K2PdH6 (Fm-3m)

This crystal was built from Na2PdH6 (Fm-3m) by replacing Na by K.

Structure relaxed by r2SCAN in our DFT code. Also run on that structure: the hybrid HSE06 (Quantum ESPRESSO) and RPA@r2SCAN (VASP). Relaxed separately: PBEsol (VASP).

Computing times, on virtual CPUs of a shared AMD EPYC server
Method | k-points | One run
r2SCAN (our DFT code) | 6×6×6 | 15 s on 1 CPU
PBEsol (VASP) | 6×6×6 | not given
r2SCAN+SOC (VASP) | 6×6×6 | not given
MS1 (VASP) | 6×6×6 | not given
sX-LDA (VASP) | 3×3×3 | not given
HSE06 (Quantum ESPRESSO) | 3×3×3 | not given
RPA@r2SCAN (VASP) | n/a | not given
HSE06+BSE (VASP) | 6×6×6 | not given
PBEsol+DMFT (w2dynamics) | 10×10×10 | not given
One run is the wall time to compute the 9-atom cell from scratch, at fixed geometry with those k-points, plus any analysis of its bands, orbitals and charges, which differs between methods. The time of a method with +BSE in its name includes its semilocal bands and screening, but not the run whose gap it borrows. The RPA's time for a cell covers about twenty starts of its program, on the primitive cell and several k-meshes, which count as one run. DMFT's k-points and times are for primitive cells, which can have fewer atoms, and one run covers its bands and all the iterations of its loop.

The HSE06 k-mesh misses a band edge, which was reached by a step of 0.46 eV along the r2SCAN bands. The RPA's numerical error is about 5 meV per atom in a crystal with a clear gap and 15 in one without, or at times three times that, so it doesn't resolve smaller differences.

Band gap (eV): r2SCAN gives 3.74, HSE06 gives 4.40, PBEsol gives 3.30
Formation energy (eV/atom): r2SCAN gives −0.295, PBEsol gives −0.285, RPA@r2SCAN gives −0.222
Volume per atom (Å³): r2SCAN gives 14.95, PBEsol gives 14.61
Mean static permittivity: r2SCAN gives 5.5, PBEsol gives 5.9
Bulk modulus (GPa): PBEsol gives 17
Harmonic-mean electron mass (m_e): r2SCAN gives 0.587, PBEsol gives 0.582
Mean electronic permittivity: r2SCAN gives 2.75, PBEsol gives 2.95
Shear modulus (GPa): PBEsol gives 9

In r2SCAN the gap is indirect; the valence edge is mainly H s; the conduction edge is mainly H s. Dynamical mean-field theory (PBEsol+DMFT in w2dynamics; U = 5.1 eV and J = 0.7 eV on Pd d) describes the paramagnet at 600 K. Such results depend on U and J, and a gap is typically 0.6 eV off. The paramagnet is an insulator, whose states are 4% Pd d just below the gap and 14% just above. It has a gap of about 3.2 eV and no large unscreened d moment. Excitons were added by the Bethe-Salpeter equation (HSE06+BSE, in VASP), on r2SCAN bands moved rigidly to the gap of HSE06. In tests, such excitons' binding energies lay 10 to 90% above those of published calculations. The ions are held still. In a polar crystal their screening weakens the real binding, at times severalfold if it is well under 1 eV. The equation's k-mesh and limited bands can put its refractive index 5% off, or 10% near the absorption edge. HSE06's gap is often 1 to 3 eV too narrow in a wide-gap crystal, and about 1 eV in a thin film, which puts the excitons too low by as much, and an index up to 15% too high. In HSE06+BSE, the lowest direct exciton's binding energy is 1.44 eV, the lowest bright exciton's energy is 3.80 eV and the mean refractive index at 589 nm is 2.01. The binding energy counts from the smallest direct gap, and that exciton is dark or weak.

At 0 K, r2SCAN finds no imaginary vibration at the zone centre.

The crystal is cubic (Fm-3m). Its primitive cell in extended XYZ format, in Å:
9
Lattice="4.067 2.8758 2.8758 4.067 2.8758 -2.8758 0 5.7515 0" pbc="T T T"
H 4.067 4.027 1.725
H 4.067 7.476 -1.725
H 4.067 4.027 -1.725
H 4.067 7.476 1.725
H 1.628 5.752 0
H 6.506 5.752 0
K 2.033 2.876 0
K 6.1 8.627 0
Pd 0 0 0